Computed properties of La2Pd4Pt3AuAg2 (Pm)

This crystal was derived from SrPd4Ag (F-43m) by replacing 50% of the Pd by Pt in an ordered pattern, then replacing Sr by La, then replacing 25% of the Pt by Au in an ordered pattern.

The geometry is from r2SCAN (500 eV cutoff) under symmetry constraints. Values from the hybrid HSE06 and PBEsol follow a separate relaxation.

Computing times, on virtual CPUs of a shared AMD EPYC server
Method | k-points | One run
r2SCAN | 6×6×4 | 2.5 min on 1 CPU
PBEsol | 6×6×4 | 1.9 min on 1 CPU
HSE06 | 6×6×4 | 1.8 min on 8 CPUs
One run is the wall time to compute the 12-atom cell from scratch, at fixed geometry with those k-points, plus any analysis of its bands, orbitals and charges, which differs between methods.

HSE06 tends to make a metal's bands too wide and its moments too large, so a GGA is often nearer to measurement. The density of states is a broadened average over interpolated bands, and can be 20% or more from the value at the Fermi level itself.

data_La2Pd4Pt3AuAg2
_symmetry_space_group_name_H-M 'Pm'
_symmetry_Int_Tables_number 6
_cell_length_a 5.408
_cell_length_b 5.409
_cell_length_c 7.671
_cell_angle_alpha 90
_cell_angle_beta 90.14
_cell_angle_gamma 90
loop_
_atom_site_label
_atom_site_fract_x
_atom_site_fract_y
_atom_site_fract_z
La1 0.9988 0 0.0031
La2 0.5051 0.5 0.4954
Pd1 0.9969 0.249 0.3745
Pd2 0.5029 0.252 0.8779
Au1 0.2464 0 0.626
Pt1 0.7501 0.5 0.1243
Pt2 0.7487 0 0.6241
Pt3 0.2528 0.5 0.1259
Ag1 0.5023 0 0.2453
Ag2 0.9961 0.5 0.751

Property | r2SCAN | HSE06 | PBEsol
Formation energy (eV/atom) | −0.674 | −0.737 | −0.605
Volume per atom (Å³) | 18.70 | 18.72 | 18.15
Bulk modulus (GPa) | n/a | n/a | 152
Density of states within 0.4 eV of E_F (states/eV per atom) | 0.59 | 0.50 | 0.60
Shear modulus (GPa) | n/a | n/a | 57

It has no band gap in r2SCAN. It has none in HSE06 either. The machine-learned potential PET-MAD-S 1.6 disagrees on the shear modulus, giving 40 GPa.

At 0 K, r2SCAN finds no imaginary vibration at the zone centre.